Triclinic Ca2Mg3ZnIn from first principles

This crystal was modelled from Ca2Mg3Zn2 (C2/m) by replacing 50% of the Zn by In in an ordered pattern.

Method
The geometry is from r2SCAN (our DFT code, 500 eV cutoff) under symmetry constraints. Values from the hybrid HSE06 (our DFT code) and PBEsol (our DFT code) follow a separate relaxation.

Computing times, on virtual CPUs of a shared AMD EPYC server
Method | k-points | One run
r2SCAN (our DFT code) | 6×5×4 | 2 min on 2 CPUs
PBEsol (our DFT code) | 6×5×4 | 1.7 min on 1 CPU
OFR2 (VASP) | 6×5×4 | not given
HSE06 (our DFT code) | 6×5×4 | 2.7 min on 8 CPUs
One run is the wall time to compute the 14-atom cell from scratch, at fixed geometry with those k-points, plus any analysis of its bands, orbitals and charges, which differs between methods.

HSE06 tends to make a metal's bands too wide and its moments too large, so a GGA is often nearer to measurement. The density of states is a broadened average over interpolated bands, and can be 20% or more from the value at the Fermi level itself.

Structure
The crystal is triclinic (P-1). Its primitive cell in extended XYZ format, in Å:
14
Lattice="-5.5112 -2.3235 -0.0586 -2.456 2.3813 -6.986 5.5481 -7.0609 0.0903" pbc="T T T"
Mg 0 0 0
Mg 0.018 -4.692 0.016
Mg 3.203 -4.811 -3.83
Mg -2.485 -2.176 -3.99
Mg -5.622 -2.192 -3.125
Mg 0.066 -4.827 -2.965
Ca -4.699 0.016 -5.513
Ca 0.744 -2.285 -5.351
Ca 2.28 -7.019 -1.441
Ca -3.163 -4.718 -1.604
Zn -0.93 -7.047 -1.381
Zn -1.489 0.044 -5.574
In -0.906 -2.329 -1.538
In -1.513 -4.674 -5.416

Properties
Property | Method and value
Formation energy (eV/atom) | r2SCAN gives −0.238, HSE06 gives −0.211, PBEsol gives −0.213
Volume per atom (Å³) | r2SCAN gives 25.71, HSE06 gives 26.26, PBEsol gives 25.11
Density of states within 0.4 eV of E_F (states/eV per atom) | r2SCAN gives 0.48, HSE06 gives 0.42, PBEsol gives 0.54

It has no band gap in r2SCAN. It has none in HSE06 either. r2SCAN+D4 in our DFT code has no result, as its dispersion term jumps near this geometry.

Stability
At 0 K, the machine-learned potential PET-MAD-S 1.6 finds no imaginary vibration in a supercell of 28 atoms. Its r2SCAN energy of mixing from Ca2Mg3Zn2 and Ca2Mg3In2 in the C2/m structure is +4 meV/atom.